Tetragonal Fe2Pt3Co from first principles

Fe2Pt3Co was modelled from Fe2Pt3Ni (P4/mmm) by replacing Ni by Co.

Method
Our DFT code relaxed the cell in r2SCAN, with our DFT code's soft PAW datasets, plane waves to 500 eV, Gaussian smearing of 0.1 eV. That geometry also served for the hybrid HSE06 (our DFT code). A copy was also relaxed with PBEsol (our DFT code) and the machine-learned potential PET-OMat-S.

Computing times, on virtual CPUs of a shared AMD EPYC server
Method | k-points | One run
r2SCAN (our DFT code) | 15×15×4 | 98 s on 2 CPUs
r2SCAN (VASP) | 15×15×4 | not given
PBEsol (our DFT code) | 15×15×4 | 87 s on 1 CPU
r2SCAN+rVV10 (our DFT code) | 15×15×4 | 1.9 min on 1 CPU
HSE06 (our DFT code) | 14×14×4 | 61 s on 16 CPUs
PET-OMat-S | n/a | under 1 s on 1 CPU
PBEsol+DMFT (w2dynamics) | 14×14×4 | not given
One run is the wall time to compute the 6-atom cell from scratch, at fixed geometry with those k-points, plus any analysis of its bands, orbitals and charges, which differs between methods. DMFT's k-points and times are for primitive cells, which can have fewer atoms, and one run covers its bands and all the iterations of its loop.

r2SCAN tends to overstate a metal's moments. HSE06 tends to make a metal's bands too wide and its moments too large, so a GGA is often nearer to measurement. The density of states is a broadened average over interpolated bands, and can be 20% or more from the value at the Fermi level itself. Bulk Fe2Pt3Co (Fe2Pt3Co) was computed with parallel spins. At its relaxed geometry under PBEsol, the lower of two antiparallel starts ends within 15 meV per magnetic atom, so the true order is left open.

Properties
Formation energy (eV/atom): r2SCAN gives −0.276, PBEsol gives −0.154, PET-OMat-S gives −0.188
Spin moment per atom (μB): r2SCAN gives 1.59, HSE06 gives 1.64, PBEsol gives 1.45
Volume per atom (Å³): r2SCAN gives 13.73, PBEsol gives 13.28, PET-OMat-S gives 13.81
Bulk modulus (GPa): PET-OMat-S gives 177
Density of states within 0.4 eV of E_F (states/eV per atom): r2SCAN gives 0.66, HSE06 gives 0.43, PBEsol gives 0.93

It has no band gap in r2SCAN, and the states at the Fermi level are mainly Fe d and Co d. It has none in HSE06 either. Dynamical mean-field theory (PBEsol+DMFT in w2dynamics; U = 7.3 eV and J = 0.88 eV on Co d; U = 6.6 eV and J = 0.82 eV on Fe d) describes the paramagnet at 600 K. Such results depend on U and J. The paramagnet is a bad metal, in which d electrons of Fe scatter too strongly to form quasiparticles, so it has no mass enhancement. It has unscreened d moments of up to 2.7 μB.

Stability
At 0 K, PET-OMat-S finds no imaginary vibration at the zone centre.

Structure
The crystal is tetragonal (P4/mmm). Its primitive cell in POSCAR format:
Fe2Pt3Co
1.0
2.7123 0 0
0 2.7123 0
0 0 11.1972
Fe Co Pt
2 1 3
Direct
0 0 0.3324
0 0 0.6676
0 0 0
0.5 0.5 0.5
0.5 0.5 0.1645
0.5 0.5 0.8355